Relaxed structures: CrSBr

In CrSBr, the spins of the Cr atoms were started parallel, alternating in sign from one plane of Cr to the next, or absent. The atoms, the lattice and the sizes of the moments relaxed in each state.

CrSBr (Pmmn), spins ferromagnetic, relaxed in rev-vdW-DF2 (VASP):
{"group": "Pmmn", "origin": 2, "cell": {"a": 3.522, "b": 4.708, "c": 7.978}, "sites": [["Br", "2a", 0.25, 0.25, 0.351], ["Cr", "2b", 0.25, 0.75, 0.8727], ["S", "2a", 0.25, 0.25, 0.9267]]}

CrSBr (Pmmn), spins alternating (010) planes, relaxed in rev-vdW-DF2 (VASP):
{"group": "Pmmn", "origin": 2, "cell": {"a": 3.515, "b": 4.735, "c": 7.908}, "sites": [["Br", "2a", 0.25, 0.25, 0.1485], ["Cr", "2b", 0.25, 0.75, 0.626], ["S", "2a", 0.25, 0.25, 0.5761]]}

CrSBr (started in Pmmn), spins alternating (110) planes, relaxed in rev-vdW-DF2 (VASP):
{"group": "P2/c", "cell": {"a": 3.461, "b": 7.92, "c": 5.822, "beta": 125.58}, "sites": [["Br", "2e", 0, 0.3515, 0.25], ["Cr", "2f", 0.5, 0.1245, 0.25], ["S", "2e", 0, 0.0829, 0.75]]}

CrSBr (Pmmn), no spin, relaxed in rev-vdW-DF2 (VASP):
{"group": "Pmmn", "origin": 2, "cell": {"a": 3.27, "b": 4.524, "c": 7.492}, "sites": [["Br", "2a", 0.25, 0.25, 0.3441], ["Cr", "2b", 0.25, 0.75, 0.9194], ["S", "2a", 0.25, 0.25, 0.8657]]}
